Relaxed structures: MgZn5O6

A uniaxial stress strained MgZn5O6 along [100]. Positive strain is tensile. Indices refer to the conventional cell of the ordered crystal (Cm). On the hexagonal axes of the simpler crystal in which Mg and Zn aren't told apart, [100] is of the type <10-12>. The atoms and the rest of the lattice relaxed, so that the only stress is the imposed one.

MgZn5O6 (Cm), -1% uniaxial strain along [100], relaxed in PBEsol (VASP):
{"group": "Cm", "cell": {"a": 11.705, "b": 3.26, "c": 7.679, "beta": 104.48}, "sites": [["Mg", "2a", 0.058, 0, 0.6108], ["O", "2a", 0.0954, 0.5, 0.0722], ["O", "2a", 0.1505, 0.5, 0.6825], ["O", "2a", 0.2611, 0, 0.4065], ["O", "2a", 0.3172, 0, 0.0157], ["O", "2a", 0.4309, 0.5, 0.7383], ["O", "2a", 0.4833, 0.5, 0.3506], ["Zn", "2a", 0.1096, 0, 0.2205], ["Zn", "2a", 0.2224, 0.5, 0.943], ["Zn", "2a", 0.2787, 0.5, 0.5567], ["Zn", "2a", 0.3883, 0, 0.2768], ["Zn", "2a", 0.444, 0, 0.887]]}

MgZn5O6 (Cm), -2% uniaxial strain along [100], relaxed in PBEsol (VASP):
{"group": "Cm", "cell": {"a": 11.586, "b": 3.271, "c": 7.704, "beta": 104.39}, "sites": [["Mg", "2a", 0.0584, 0, 0.6101], ["O", "2a", 0.0955, 0.5, 0.0734], ["O", "2a", 0.1503, 0.5, 0.6828], ["O", "2a", 0.2609, 0, 0.4077], ["O", "2a", 0.3169, 0, 0.016], ["O", "2a", 0.4312, 0.5, 0.7393], ["O", "2a", 0.4828, 0.5, 0.351], ["Zn", "2a", 0.1096, 0, 0.2197], ["Zn", "2a", 0.2226, 0.5, 0.9423], ["Zn", "2a", 0.2789, 0.5, 0.5559], ["Zn", "2a", 0.3883, 0, 0.276], ["Zn", "2a", 0.4441, 0, 0.8861]]}

MgZn5O6 (Cm), -3% uniaxial strain along [100], relaxed in PBEsol (VASP):
{"group": "Cm", "cell": {"a": 11.468, "b": 3.284, "c": 7.725, "beta": 104.29}, "sites": [["Mg", "2a", 0.0589, 0, 0.6095], ["O", "2a", 0.0955, 0.5, 0.0747], ["O", "2a", 0.1501, 0.5, 0.6832], ["O", "2a", 0.2607, 0, 0.409], ["O", "2a", 0.3165, 0, 0.0163], ["O", "2a", 0.4315, 0.5, 0.7404], ["O", "2a", 0.4821, 0.5, 0.3515], ["Zn", "2a", 0.1094, 0, 0.2189], ["Zn", "2a", 0.2227, 0.5, 0.9416], ["Zn", "2a", 0.2793, 0.5, 0.5551], ["Zn", "2a", 0.3883, 0, 0.2753], ["Zn", "2a", 0.4443, 0, 0.8852]]}

MgZn5O6 (Cm), -3% uniaxial strain along [100], other dimensions held, relaxed in PBEsol (VASP):
{"group": "Cm", "cell": {"a": 11.468, "b": 3.249, "c": 7.639, "beta": 104.15}, "sites": [["Mg", "2a", 0.0589, 0, 0.6097], ["O", "2a", 0.0952, 0.5, 0.0738], ["O", "2a", 0.1501, 0.5, 0.6831], ["O", "2a", 0.2603, 0, 0.4081], ["O", "2a", 0.3168, 0, 0.0163], ["O", "2a", 0.4314, 0.5, 0.7394], ["O", "2a", 0.4823, 0.5, 0.3517], ["Zn", "2a", 0.1094, 0, 0.2194], ["Zn", "2a", 0.2227, 0.5, 0.942], ["Zn", "2a", 0.2794, 0.5, 0.5556], ["Zn", "2a", 0.3883, 0, 0.2759], ["Zn", "2a", 0.4444, 0, 0.8856]]}
